Relaxed structures: Bi2Sb4Se3Te6

The amount of Sn in a sheet of Bi2Sb4Se3Te6 was varied, by putting it in place of one Sb atom (site 1 of 2) in cells of 30 and 15 atoms. In each cell the atoms and the in-plane lattice relaxed.

A sheet of Bi2Sb4Se3Te6, relaxed in PBE (GPAW):
15
Lattice="11.2848 0.0025 0 -0.8033 4.179 0 0 0 20.1478" pbc="T T F"
Te 4.744 0.912 6.502
Te 0.809 2.322 6.535
Te 8.156 3.735 6.456
Sb 0.01 0.002 8.249
Bi 7.264 1.396 8.228
Sb 3.19 2.78 8.255
Se 2.419 0.465 10.074
Se 9.686 1.862 10.062
Se 5.632 3.249 10.086
Sb 4.827 0.928 11.899
Sb 0.843 2.329 11.893
Bi 8.054 3.715 11.919
Te 0.093 0.018 13.646
Te 3.225 2.787 13.613
Te 7.162 1.377 13.692

Sn substituting for Sb (site 1 of 2) in a sheet of Bi2Sb4Se3Te6, 12.5% Sn, spin-polarized, relaxed in PBE (GPAW):
30
Lattice="11.2794 -0.004 0 -1.6107 8.3607 0 0 0 20.1478" pbc="T T F"
Te 4.74 0.911 6.491
Te 0.811 2.319 6.537
Te 8.155 3.719 6.455
Te 3.937 5.095 6.497
Te 0 6.507 6.545
Te 7.351 7.926 6.463
Bi 7.256 1.39 8.238
Sb 3.192 2.779 8.247
Bi 6.474 5.574 8.207
Sb 0.019 0.002 8.264
Sb -0.79 4.181 8.258
Sb 2.392 6.962 8.254
Se 8.876 6.038 10.042
Se 2.44 0.467 10.068
Se 9.672 1.857 10.059
Se 5.611 3.219 10.089
Se 1.606 4.641 10.066
Se 4.801 7.455 10.097
Sn 4.821 0.927 11.851
Sb 0.844 2.341 11.912
Bi 8.038 3.702 11.924
Sb 4.001 5.106 11.923
Sb 0.046 6.497 11.915
Bi 7.247 7.897 11.928
Te 3.206 2.819 13.606
Te -0.729 4.193 13.65
Te 2.417 6.936 13.61
Te 0.097 0.013 13.653
Te 7.179 1.372 13.674
Te 6.345 5.55 13.695

Sn substituting for Sb (site 1 of 2) in a sheet of Bi2Sb4Se3Te6, 25% Sn, relaxed in PBE (GPAW):
15
Lattice="11.2961 0.0188 0 -0.7981 4.1518 0 0 0 20.1478" pbc="T T F"
Te 8.188 3.727 6.429
Te 4.77 0.917 6.499
Te 0.845 2.315 6.53
Sb 0.03 0.006 8.245
Bi 7.299 1.403 8.203
Sb 3.223 2.772 8.271
Se 9.708 1.866 10.042
Se 2.435 0.468 10.059
Se 5.601 3.229 10.091
Sn 4.798 0.922 11.908
Sb 0.841 2.314 11.935
Bi 8.055 3.701 11.928
Te 3.182 2.764 13.624
Te 0.055 0.011 13.662
Te 7.191 1.382 13.683
